Relaxed structures: FeNiHgPb

In FeNiHgPb, every Hg atom was replaced by Zn, Ag or Cd. Each began in the structure of FeNiHgPb, and the atoms and the lattice relaxed within its symmetry.

FeNiZnPb (P4mm), held on the lattice of FeNiHgPb, spin-polarized, relaxed in PBEsol (VASP):
{"group": "P4mm", "cell": {"a": 3.186, "c": 6.547}, "sites": [["Fe", "1a", 0, 0, 0.5594], ["Ni", "1a", 0, 0, 0.9394], ["Pb", "1b", 0.5, 0.5, 0.2357], ["Zn", "1b", 0.5, 0.5, 0.7654]]}
